Relaxed structures: Cs2AuInI6

In Cs2AuInI6, every Cs atom was replaced by K or Rb. Each began in the structure of Cs2AuInI6, and the atoms and the lattice relaxed within its symmetry.

Rb2AuInI6 (P4/mmm), held on the lattice of Cs2AuInI6, relaxed in PBE (GPAW):
{"group": "P4/mmm", "cell": {"a": 5.982, "c": 12.099}, "sites": [["Au", "1b", 0, 0, 0.5], ["I", "2e", 0, 0.5, 0.5], ["I", "2f", 0, 0.5, 0], ["I", "2g", 0, 0, 0.243], ["In", "1a", 0, 0, 0], ["Rb", "2h", 0.5, 0.5, 0.2749]]}
